Relaxed structures: Zr3GeO8

In Zr3GeO8, one O atom in 16 (site 2 of 3) was replaced by N, P or Cl. All runs used one cell of 24 atoms, in which the atoms and the lattice relaxed.

N substituting for O (site 2 of 3) in Zr3GeO8 (Cmmm), 1 in 16, spin-polarized, relaxed in PBEsol:
24
Lattice="6.7037 0 0 0 -6.7715 -0.0155 -3.3518 3.3712 -6.3326" pbc="T T T"
Zr 3.352 0.099 -6.312
O -2.058 3.35 -6.326
O 2.058 3.35 -6.326
Zr 3.352 -3.345 -4.72
Zr 0 0.012 -4.707
O 0 2.083 -4.706
O 0 -2.139 -4.615
O 3.352 -1.266 -4.62
O 3.352 1.287 -4.596
Ge 0 -3.418 -3.198
O 1.954 -3.392 -3.173
O 4.75 -3.392 -3.173
O -1.407 -0.015 -3.173
O 1.407 -0.015 -3.173
Ge 3.352 -0.009 -3.161
N 0 -4.669 -1.76
O 3.352 -5.503 -1.737
O 0 -2.116 -1.708
O 3.352 -1.276 -1.693
Zr 3.352 -3.373 -1.635
Zr 0 -0.052 -1.616
Zr 3.352 -6.706 -0.018
O 2.05 -3.455 -0.011
O 4.653 -3.455 -0.011

Cl substituting for O (site 2 of 3) in Zr3GeO8 (Cmmm), 1 in 16, relaxed in PBEsol:
24
Lattice="6.666 0 0 0 -6.9823 -0.022 -3.333 3.4708 -6.4058" pbc="T T T"
O -1.296 0.065 -6.415
O 1.296 0.065 -6.415
O -2.048 3.221 -6.397
O 2.048 3.221 -6.397
Zr 3.333 0.298 -6.177
O 0 -2.135 -4.878
Zr 3.333 -3.314 -4.805
Zr 0 0.105 -4.79
O 0 2.178 -4.75
O 3.333 -1.235 -4.714
O 3.333 1.375 -4.499
Ge 0 -3.381 -3.459
O 1.969 -3.426 -3.265
O 4.697 -3.426 -3.265
O -1.371 -0.077 -3.201
O 1.371 -0.077 -3.201
Ge 3.333 0.007 -3.144
O 3.333 -1.314 -1.755
O 3.333 -5.657 -1.719
Zr 3.333 -3.494 -1.683
O 0 -2.347 -1.717
Cl 0 -4.954 -1.552
Zr 0 -0.413 -1.649
Zr 3.333 -0.007 -0.065
